Computed properties of Rb2ScTa2O8 (P4/mmm)

This crystal was derived from Cs2LaTa2O8 (P4/mmm; itself made from Rb2LaNb2O8 by substitution) by replacing La by Sc, then replacing Cs by Rb.

How was it computed?
We optimised the atoms and lattice with plane-wave PBE in VASP, keeping the symmetry. For comparison we relaxed it with the machine-learned potential MACE-MPA-0.

Computing times, on virtual CPUs of a shared server
Method | k-points | One run
PBE (VASP) | 9×9×2 | 3.4 min on 2 CPUs
r2SCAN (VASP) | 9×9×2 | 8.5 min on 2 CPUs
MACE-MPA-0 | n/a | under 1 s on 1 CPU
One run is the wall time to compute the 13-atom cell from scratch, at fixed geometry with those k-points, plus any analysis of its bands, orbitals and charges, which differs between methods.

A machine-learned potential finds that this structure, once disturbed, distorts and gains at least 204 meV per atom. The density of states is a broadened average over interpolated bands, and can be 20% or more from the value at the Fermi level itself. The orbitals' densities at the program's own Fermi level add up to more than the PBE density of states. Two such values in three are over 10% too low, and some by half. A review of the runs doubts the density of states, as the average over energy may be centred away from the program's own Fermi level.

Where are the atoms?
The crystal is tetragonal, P4/mmm (No. 123), with a = 3.839 Å, c = 14.780 Å. Its sites are O 1d (1/2, 1/2, 1/2), 2h (1/2, 1/2, 0.2695), 1c (1/2, 1/2, 0), 4i (0, 1/2, 0.1133); Rb 2g (0, 0, 0.3783); Sc 1a (0, 0, 0); Ta 2h (1/2, 1/2, 0.1467).

What does the calculation predict?
Property | Method and value
Formation energy (eV/atom) | PBE gives −2.323, MACE-MPA-0 gives −2.503
Volume per atom (Å³) | PBE gives 16.76, MACE-MPA-0 gives 16.52
Density of states within 0.4 eV of E_F (states/eV per atom) | PBE gives 0.36

It has no band gap in PBE, and the states at the Fermi level are mainly O p.

What is known of its stability?
At 0 K, MACE-MPA-0 finds it unstable, with imaginary vibration at the zone centre (down to 299i cm⁻¹).